Computed properties of RbLiZnF6 (P312)

RbLiZnF6 was derived from RbLiHgF6 (P312) by replacing Hg by Zn.

How was it computed?
Structure relaxed by r2SCAN in our DFT code. Relaxed separately: the hybrid HSE06 (our DFT code), PBEsol (our DFT code) and the machine-learned potential PET-MAD-S 1.6.

Computing times, on virtual CPUs of a shared AMD EPYC server
Method | k-points | One run
r2SCAN (our DFT code) | 7×7×5 | 44 s on 1 CPU
PBEsol (our DFT code) | 7×7×5 | 26 s on 1 CPU
MS2 (VASP) | 7×7×5 | not given
TASK (VASP) | 7×7×5 | not given
HSE06 (our DFT code) | 7×7×5 | 77 s on 4 CPUs
HSE03 (our DFT code) | 7×7×5 | 67 s on 4 CPUs
PET-MAD-S 1.6 | n/a | under 1 s on 1 CPU
One run is the wall time to compute the 9-atom cell from scratch, at fixed geometry with those k-points, plus any analysis of its bands, orbitals and charges, which differs between methods.

HSE06 tends to make a metal's bands too wide and its moments too large, so a GGA is often nearer to measurement. The density of states is a broadened average over interpolated bands, and can be 20% or more from the value at the Fermi level itself.

Where are the atoms?
Trigonal, P312 (No. 149), with a = 5.128 Å, c = 6.093 Å
Li 1d (1/3, 2/3, 1/2)
F 6l (0.6238, 0.0143, 0.321)
Rb 1a (0, 0, 0)
Zn 1f (2/3, 1/3, 1/2)

What does the calculation predict?
Property | r2SCAN | HSE06 | PBEsol | PET-MAD-S 1.6
Formation energy (eV/atom) | −2.149 | −1.856 | −1.982 | −2.178
Volume per atom (Å³) | 15.42 | 15.92 | 15.47 | 15.64
Bulk modulus (GPa) | n/a | n/a | 27 | 27
Density of states at E_F (states/eV per atom) | 1.14 | 0.85 | 1.24 | n/a
Shear modulus (GPa) | n/a | n/a | 9 | 12
Debye temperature from elasticity (K) | n/a | n/a | 223 | 255
Highest phonon at Γ (cm⁻¹) | 489 | 472 | 464 | 486

It has no band gap in r2SCAN, and the states at the Fermi level are mainly F p. It has none in HSE06 or HSE03 either.

What is known of its stability?
At 0 K, r2SCAN finds no imaginary vibration at the zone centre, though HSE06 finds it unstable, with imaginary vibration at the zone centre (down to 442i cm⁻¹).